Computed properties of Ti6TaNb (Pmm2)

Ti6TaNb was modelled from Ti3Nb (Pmmn) by making a 1 + 1 superlattice of Nb and Ta (100) planes (on the ordered crystal's own axes).

Method
The geometry is from r2SCAN (VASP, 450 eV cutoff) under symmetry constraints. Single-point runs followed with LAK (VASP) and TASK (VASP). Values from PBEsol (GPAW) follow a separate relaxation.

Computing times, on virtual CPUs of a shared AMD EPYC server
Method | k-points | One run
r2SCAN (VASP) | 8×7×7 | not given
r2SCAN (GPAW) | 8×7×7 | 6.7 min on 8 CPUs
PBEsol (GPAW) | 8×7×7 | 2.4 min on 6 CPUs
LAK (VASP) | 8×7×7 | not given
TASK (VASP) | 8×7×7 | not given
One run is the wall time to compute the 8-atom cell from scratch, at fixed geometry with those k-points, plus any analysis of its bands, orbitals and charges, which differs between methods.

A machine-learned potential finds that this structure, once disturbed, distorts and gains at least 10 meV per atom. TASK is a meta-GGA for band gaps, whose exchange depends strongly on the kinetic energy density, with LDA correlation. The density of states is a broadened average over interpolated bands, and can be 20% or more from the value at the Fermi level itself. The k-mesh alone can make changes of about 3% in the density of states, so its trend here is hardly resolved.

Properties
Formation energy (eV/atom): r2SCAN gives 0.064, PBEsol gives 0.066
Volume per atom (Å³): r2SCAN gives 17.44, PBEsol gives 16.87
Density of states within 0.4 eV of E_F (states/eV per atom): r2SCAN gives 1.23, PBEsol gives 1.33, LAK gives 1.13, TASK gives 1.10

It has no band gap in r2SCAN, and the states at the Fermi level are mainly Ti d. The machine-learned potential PET-OMAD-S has no result, as it relaxes the crystal to another structure.

Stability
In r2SCAN it is unstable against its elements.

Structure
data_Ti6TaNb
_symmetry_space_group_name_H-M 'Pmm2'
_symmetry_Int_Tables_number 25
_cell_length_a 4.715
_cell_length_b 5.629
_cell_length_c 5.259
_cell_angle_alpha 90
_cell_angle_beta 90
_cell_angle_gamma 90
loop_
_atom_site_label
_atom_site_fract_x
_atom_site_fract_y
_atom_site_fract_z
Ti1 0.5 0.5 0.1441
Ti2 0 0 0.8601
Ti3 0.5 0.2509 0.6353
Ti4 0 0.2481 0.3573
Ta1 0.5 0 0.1354
Nb1 0 0.5 0.8752